Relaxed structures: LiZnN

The Li and Zn atoms of LiZnN were arranged in different patterns on the sites that they share. All patterns used one cell of 12 atoms with 8 of these sites, and the atoms and the lattice relaxed.

LiZnN (P42/mmc), relaxed in LDA (VASP):
{"group": "P4_2/mmc", "cell": {"a": 3.4, "c": 4.858}, "sites": [["Li", "2f", 0.5, 0.5, 0.25], ["N", "2c", 0, 0.5, 0], ["Zn", "2e", 0, 0, 0.25]]}

LiZnN (P4/nmm), relaxed in LDA (VASP):
{"group": "P4/nmm", "origin": 2, "cell": {"a": 3.464, "c": 4.875}, "sites": [["Li", "2b", 0.25, 0.75, 0.5], ["N", "2c", 0.25, 0.25, 0.2451], ["Zn", "2a", 0.25, 0.75, 0]]}
